Relaxed structures: HgZn5S3Se3

One point defect at a time was put into HgZn5S3Se3: Hg-on-S antisite (site 3 of 3); Se vacancy (site 1 of 3); Se vacancy (site 2 of 3). The perfect cell has 24 atoms. Its lattice was held, and the atoms relaxed.

HgZn5S3Se3 (Pmm2), relaxed in r2SCAN+D4+SOC:
{"group": "Pmm2", "cell": {"a": 3.933, "b": 3.948, "c": 16.854}, "sites": [["Hg", "1a", 0, 0, 0.3469], ["S", "1b", 0, 0.5, 0.4412], ["S", "1b", 0, 0.5, 0.7438], ["S", "1c", 0.5, 0, 0.592], ["Se", "1b", 0, 0.5, 0.0744], ["Se", "1c", 0.5, 0, 0.2435], ["Se", "1c", 0.5, 0, 0.9047], ["Zn", "1a", 0, 0, 0.6679], ["Zn", "1a", 0, 0, 0.9896], ["Zn", "1d", 0.5, 0.5, 0.1597], ["Zn", "1d", 0.5, 0.5, 0.5163], ["Zn", "1d", 0.5, 0.5, 0.8199]]}

A neutral Hg-on-S antisite (site 3 of 3) in HgZn5S3Se3 (Pmm2), 24-atom cell, relaxed in r2SCAN:
24
Lattice="-3.9639 3.9492 0 3.9639 3.9492 0 0 -3.9492 -16.9407" pbc="T T T"
Zn -3.911 -0.017 -16.786
Zn 0.041 0.031 -16.709
Se 0.059 -1.979 -15.351
Se 0.07 2.004 -15.306
Zn -1.936 2.034 -13.933
Zn 2.071 2.011 -13.912
S -1.903 0.061 -12.668
S 2.066 0.042 -12.634
Zn 0.063 0.122 -11.407
Zn 0.106 3.996 -11.387
S 0.056 -1.875 -10.207
S 0.152 2.044 -10.036
Zn -1.899 2.276 -8.949
Zn 2.169 1.833 -8.723
Hg 0.971 4.384 -7.488
S -1.853 3.922 -7.404
Hg -0.477 -0.828 -6.809
Hg -0.073 3.906 -4.712
Se 0.018 1.518 -4.177
Se 0.037 6.254 -3.98
Zn 1.944 1.931 -2.66
Zn -1.888 1.913 -2.639
Se -1.901 3.916 -1.221
Se 1.99 3.904 -1.206

A neutral Hg-on-S antisite (site 3 of 3) in HgZn5S3Se3 (Pmm2), 24-atom cell, relaxed in PBEsol:
24
Lattice="-3.944 3.9282 0 3.944 3.9282 0 0 -3.9282 -16.7991" pbc="T T T"
Zn 0.034 3.902 -16.669
Zn 0.022 0.022 -16.581
Se 0.06 -1.981 -15.228
Se 0.069 1.988 -15.181
Zn -1.924 2.016 -13.81
Zn 2.064 1.995 -13.793
S 2.071 0.037 -12.514
S -1.873 0.054 -12.545
Zn 0.084 0.117 -11.287
Zn 0.122 3.967 -11.277
S 0.089 -1.877 -10.091
S 0.181 2.035 -9.918
Zn -1.862 2.293 -8.857
Zn 2.184 1.868 -8.605
Hg 1.007 4.382 -7.359
S -1.82 3.923 -7.296
Hg -0.403 -0.764 -6.763
Hg -0.156 3.863 -4.729
Se -0.02 1.467 -4.173
Se -0.011 6.23 -3.999
Zn -1.921 1.893 -2.66
Zn 1.892 1.912 -2.672
Se -1.909 3.883 -1.238
Se 1.955 3.875 -1.22

A neutral Se vacancy (site 1 of 3) in HgZn5S3Se3 (Pmm2), 24-atom cell, relaxed in r2SCAN:
23
Lattice="-3.9639 3.9492 0 3.9639 3.9492 0 0 -3.9492 -16.9407" pbc="T T T"
Zn -0.015 -0.087 -16.84
Zn -0.015 3.832 -16.808
Se -0.015 -2.063 -15.396
Se -0.015 1.871 -15.376
Zn -2.004 1.916 -13.901
Zn 1.974 1.916 -13.901
S -2.006 -0.053 -12.612
S 1.975 -0.053 -12.612
Zn -0.015 -0.021 -11.29
Zn -0.015 3.925 -11.252
S -0.015 -1.97 -9.989
S -0.015 1.937 -9.988
Zn -2 1.984 -8.639
Zn 1.97 1.984 -8.639
S -1.713 3.965 -7.331
S 1.683 3.965 -7.331
Hg -0.015 0.117 -6.613
Hg -0.015 5.172 -4.5
Se -0.015 2.012 -4.399
Zn -1.741 1.798 -2.792
Zn 1.71 1.798 -2.792
Se -2.011 3.789 -1.372
Se 1.981 3.789 -1.372

A neutral Se vacancy (site 1 of 3) in HgZn5S3Se3 (Pmm2), 24-atom cell, relaxed in PBEsol:
23
Lattice="-3.944 3.9282 0 3.944 3.9282 0 0 -3.9282 -16.7991" pbc="T T T"
Zn -0.015 -0.092 -16.729
Zn -0.015 3.82 -16.692
Se -0.015 -2.049 -15.274
Se -0.015 1.861 -15.263
Zn -1.991 1.909 -13.785
Zn 1.961 1.909 -13.785
S -1.996 -0.05 -12.495
S 1.966 -0.05 -12.495
Zn -0.015 -0.018 -11.177
Zn -0.015 3.91 -11.139
S -0.015 -1.956 -9.87
S -0.015 1.931 -9.875
Zn -1.986 1.975 -8.529
Zn 1.956 1.975 -8.529
S -1.699 3.948 -7.222
S 1.669 3.948 -7.222
Hg -0.015 0.128 -6.468
Hg -0.015 5.076 -4.554
Se -0.015 2.044 -4.399
Zn -1.775 1.78 -2.825
Zn 1.745 1.78 -2.825
Se -2.003 3.762 -1.395
Se 1.973 3.762 -1.395

A neutral Se vacancy (site 2 of 3) in HgZn5S3Se3 (Pmm2), 24-atom cell, relaxed in r2SCAN:
23
Lattice="-3.9639 3.9492 0 3.9639 3.9492 0 0 -3.9492 -16.9407" pbc="T T T"
Zn -3.536 0.142 -16.47
Se 0.075 -1.694 -15.482
Se 0.025 2 -15.416
Zn -1.962 2.082 -13.953
Zn 2.029 2.07 -13.993
S -1.98 0.085 -12.662
S 2.007 0.101 -12.655
Zn 0.001 0.061 -11.356
Zn 0.008 3.997 -11.336
S -0.029 -1.923 -10.043
S -0.036 2.014 -10.031
Zn -2.03 1.982 -8.718
Zn 1.948 1.975 -8.731
S 1.892 3.938 -7.436
S -2.028 3.95 -7.425
Hg -0.06 0.025 -5.834
Hg -0.043 3.915 -5.738
Se -0.055 5.906 -4.016
Se -0.356 1.871 -3.95
Zn 1.79 1.479 -3.056
Zn 1.673 5.364 -2.126
Se -1.944 3.853 -1.278
Zn 0.437 4.183 -0.352

A neutral Se vacancy (site 2 of 3) in HgZn5S3Se3 (Pmm2), 24-atom cell, relaxed in PBEsol:
23
Lattice="-3.944 3.9282 0 3.944 3.9282 0 0 -3.9282 -16.7991" pbc="T T T"
Zn -3.526 0.137 -16.35
Se 0.072 -1.679 -15.365
Se 0.022 1.975 -15.301
Zn 2.015 2.058 -13.883
Zn -1.956 2.063 -13.84
S -1.972 0.08 -12.556
S 1.996 0.098 -12.554
Zn 0.002 0.058 -11.261
Zn 0.005 3.974 -11.239
S -0.03 -1.914 -9.953
S -0.038 2.002 -9.941
Zn -2.021 1.967 -8.636
Zn 1.937 1.966 -8.65
S -2.026 3.93 -7.353
S 1.875 3.916 -7.355
Hg -0.069 0.036 -5.778
Hg -0.068 3.914 -5.688
Se -0.029 5.89 -3.977
Se -0.357 1.876 -3.913
Zn 1.792 1.492 -3.029
Zn 1.69 5.32 -2.115
Se -1.915 3.817 -1.279
Zn 0.439 4.148 -0.351

A neutral Se vacancy (site 2 of 3) in HgZn5S3Se3 (Pmm2), 24-atom cell, relaxed in r2SCAN+D4+SOC:
23
Lattice="-3.9477 3.9333 0 3.9477 3.9333 0 0 -3.9333 -16.8544" pbc="T T T"
Zn -3.541 0.135 -16.407
Se 0.068 -1.689 -15.412
Se 0.017 1.983 -15.351
Zn -1.959 2.067 -13.886
Zn 2.012 2.061 -13.929
S -1.976 0.081 -12.597
S 1.996 0.099 -12.594
Zn 0 0.058 -11.297
Zn 0.003 3.979 -11.275
S -0.03 -1.916 -9.985
S -0.038 2.004 -9.973
Zn -2.022 1.97 -8.663
Zn 1.939 1.967 -8.677
S -2.019 3.934 -7.376
S 1.885 3.921 -7.38
Hg -0.053 0.036 -5.801
Hg -0.046 3.918 -5.705
Se -0.043 5.896 -3.994
Se -0.353 1.876 -3.934
Zn 1.788 1.493 -3.036
Zn 1.689 5.33 -2.121
Se -1.93 3.835 -1.279
Zn 0.449 4.148 -0.357
